Relaxed structures: WV2O6

In WV2O6, the spins of the V atoms were started parallel, alternating in sign from one plane of V to the next, or absent. Indices refer to the conventional cell of the ordered crystal (C2). On the hexagonal axes of the simpler crystal in which V and W aren't told apart, (110) is of the type {10-10}. The atoms, the lattice and the sizes of the moments relaxed in each state.

WV2O6 (C2), spins ferromagnetic, relaxed in PBEsol:
{"group": "C2", "cell": {"a": 9.814, "b": 5.681, "c": 6.445, "beta": 90.18}, "sites": [["O", "4c", 0.1065, 0.3202, 0.1624], ["O", "4c", 0.1067, 0.6842, 0.8387], ["O", "4c", 0.2125, 0.9958, 0.4962], ["V", "4c", 0.25, 0.2487, 0.3467], ["W", "2a", 0, 0.5023, 0]]}

WV2O6 (C2), spins alternating (110) planes, relaxed in PBEsol:
{"group": "C2", "cell": {"a": 9.819, "b": 5.691, "c": 6.378, "beta": 90.04}, "sites": [["O", "4c", 0.1086, 0.6804, 0.3352], ["O", "4c", 0.1086, 0.3204, 0.6648], ["O", "4c", 0.218, 0.9992, 0.9993], ["V", "4c", 0.25, 0.7498, 0.1565], ["W", "2b", 0, 0.5005, 0.5]]}

WV2O6 (C2), no spin, relaxed in PBEsol:
{"group": "C2", "cell": {"a": 9.858, "b": 5.653, "c": 6.339, "beta": 90.0}, "sites": [["O", "4c", 0.1089, 0.6798, 0.8313], ["O", "4c", 0.1089, 0.3203, 0.1687], ["O", "4c", 0.2189, 0.9999, 0.4999], ["V", "4c", 0.25, 0.75, 0.6581], ["W", "2a", 0, 0.5, 0]]}
